Relaxed structures: CoPt3Cu2

Films of CoPt3Cu2 with (110) faces were cut to different thicknesses. Each has the bulk's composition, and bare surfaces. Indices refer to the conventional cell of the ordered crystal (Pmm2). The in-plane lattice was held at the bulk's, and all atoms relaxed.

The (110) surface of CoPt3Cu2 (Pmm2), 4.3 Å film, spin-polarized, relaxed in PBEsol:
12
Lattice="8.0409 0 0 0 4.5705 0 0 0 15.1709" pbc="T T F"
Pt 5.385 2.957 6.432
Cu 1.362 0.688 6.543
Pt 3.953 0.702 6.493
Pt 6.822 0.683 6.467
Cu 2.614 2.975 6.558
Co 8.008 2.937 6.651
Co 8.008 1.501 8.52
Cu 2.614 1.463 8.613
Cu 1.362 3.75 8.628
Pt 5.385 1.481 8.739
Pt 3.953 3.737 8.678
Pt 6.822 3.755 8.704

The (110) surface of CoPt3Cu2 (Pmm2), 4.3 Å film, spin-polarized, relaxed in r2SCAN:
12
Lattice="8.0643 0 0 0 4.6268 0 0 0 15.1709" pbc="T T F"
Pt 5.381 2.97 6.416
Pt 3.962 0.687 6.482
Pt 6.841 0.68 6.475
Cu 1.38 0.708 6.551
Cu 2.642 3.003 6.557
Co 8.019 2.98 6.609
Cu 2.642 1.49 8.614
Co 8.019 1.513 8.562
Cu 1.38 3.785 8.62
Pt 3.962 3.806 8.689
Pt 6.841 3.813 8.696
Pt 5.381 1.523 8.755

The (110) surface of CoPt3Cu2 (Pmm2), 6.5 Å film, spin-polarized, relaxed in PBEsol:
18
Lattice="8.0409 0 0 0 4.5705 0 0 0 17.3419" pbc="T T F"
Pt 5.385 2.936 6.424
Pt 3.937 0.658 6.474
Pt 6.857 0.653 6.487
Cu 1.364 0.656 6.587
Cu 2.605 2.926 6.557
Co 8.037 2.894 6.634
Cu 2.577 1.435 8.671
Pt 5.365 1.435 8.671
Co 8.03 1.435 8.671
Cu 1.348 3.721 8.671
Pt 3.885 3.721 8.671
Pt 6.85 3.721 8.671
Co 8.037 4.547 10.708
Cu 1.364 2.214 10.755
Cu 2.605 4.515 10.785
Pt 3.937 2.212 10.868
Pt 6.857 2.218 10.854
Pt 5.385 4.505 10.918

The (110) surface of CoPt3Cu2 (Pmm2), 6.5 Å film, spin-polarized, relaxed in r2SCAN:
18
Lattice="8.0643 0 0 0 4.6268 0 0 0 17.3419" pbc="T T F"
Pt 5.38 2.911 6.413
Pt 3.948 0.621 6.459
Pt 6.879 0.617 6.473
Cu 2.62 2.931 6.549
Cu 1.383 0.65 6.558
Co 8.059 2.922 6.582
Co 0.005 1.453 8.671
Cu 2.595 1.453 8.671
Pt 5.366 1.453 8.671
Cu 1.355 3.766 8.671
Pt 3.874 3.766 8.671
Pt 6.881 3.766 8.671
Cu 1.383 2.256 10.784
Cu 2.62 4.602 10.793
Co 8.059 4.611 10.76
Pt 3.948 2.285 10.883
Pt 6.879 2.289 10.869
Pt 5.38 4.622 10.929

The (110) surface of CoPt3Cu2 (Pmm2), 8.7 Å film, spin-polarized, relaxed in PBEsol:
24
Lattice="8.0409 0 0 0 4.5705 0 0 0 19.5128" pbc="T T F"
Pt 5.391 2.916 6.436
Pt 3.945 0.641 6.466
Pt 6.848 0.634 6.479
Cu 1.368 0.626 6.583
Cu 2.598 2.91 6.57
Co 8.04 2.88 6.651
Co 0.016 1.451 8.607
Cu 2.563 1.416 8.668
Pt 5.364 1.429 8.665
Cu 1.35 3.716 8.716
Pt 3.877 3.711 8.675
Pt 6.885 3.73 8.705
Pt 6.885 2.143 10.807
Cu 1.35 2.158 10.797
Pt 3.877 2.163 10.838
Pt 5.364 4.444 10.848
Cu 2.563 4.457 10.844
Co 0.016 4.423 10.906
Cu 1.368 0.677 12.93
Cu 2.598 2.963 12.943
Co 8.04 2.994 12.862
Pt 3.945 0.662 13.046
Pt 6.848 0.669 13.033
Pt 5.391 2.958 13.077

The (110) surface of CoPt3Cu2 (Pmm2), 8.7 Å film, spin-polarized, relaxed in r2SCAN:
24
Lattice="8.0643 0 0 0 4.6268 0 0 0 19.5128" pbc="T T F"
Pt 3.949 0.621 6.447
Pt 5.376 2.929 6.404
Pt 6.869 0.631 6.452
Cu 1.386 0.616 6.565
Cu 2.628 2.922 6.55
Co 8.042 2.907 6.575
Co 0.02 1.422 8.627
Cu 2.581 1.421 8.667
Pt 5.378 1.438 8.653
Cu 1.367 3.726 8.689
Pt 3.883 3.75 8.674
Pt 6.909 3.76 8.689
Cu 1.367 2.22 10.824
Pt 3.883 2.196 10.839
Pt 6.909 2.186 10.824
Cu 2.581 4.525 10.846
Co 0.02 4.524 10.886
Pt 5.378 4.508 10.859
Cu 1.386 0.703 12.948
Co 8.042 3.038 12.937
Cu 2.628 3.024 12.962
Pt 3.949 0.698 13.066
Pt 6.869 0.688 13.061
Pt 5.376 3.017 13.108
